Relaxed structures: Sc3InN4

The Sc and In atoms of Sc3InN4 were arranged in different patterns on the sites that they share. All patterns used one cell of 16 atoms with 8 of these sites, and the atoms and the lattice relaxed.

Sc3InN4 (C2/m), C2/m order with 42% unlike pairs, relaxed in PBE (VASP):
{"group": "C2/m", "cell": {"a": 10.679, "b": 3.239, "c": 5.592, "beta": 99.74}, "sites": [["In", "2d", 0, 0.5, 0.5], ["N", "4i", 0.1268, 0.5, 0.8861], ["N", "4i", 0.131, 0, 0.3693], ["Sc", "2a", 0, 0, 0], ["Sc", "4i", 0.2495, 0.5, 0.2488]]}

Sc3InN4 (C2/m), C2/m order with 46% unlike pairs, relaxed in PBE (VASP):
{"group": "C2/m", "cell": {"a": 11.211, "b": 6.447, "c": 5.604, "beta": 109.53}, "sites": [["In", "4i", 0.1257, 0.5, 0.7463], ["N", "2a", 0, 0, 0], ["N", "2b", 0, 0.5, 0], ["N", "4e", 0.25, 0.25, 0], ["N", "4h", 0, 0.2391, 0.5], ["N", "4i", 0.2468, 0, 0.5111], ["Sc", "4i", 0.125, 0, 0.7497], ["Sc", "8j", 0.1249, 0.2503, 0.2483]]}

Sc3InN4 (C2/c), relaxed in PBE (VASP):
{"group": "C2/c", "cell": {"a": 11.159, "b": 6.466, "c": 5.601, "beta": 109.35}, "sites": [["In", "4e", 0, 0.3708, 0.25], ["N", "8f", 0.1283, 0.1161, 0.5088], ["N", "8f", 0.1295, 0.3695, 0.9976], ["Sc", "4e", 0, 0.1254, 0.75], ["Sc", "8f", 0.2499, 0.1243, 0.2491]]}
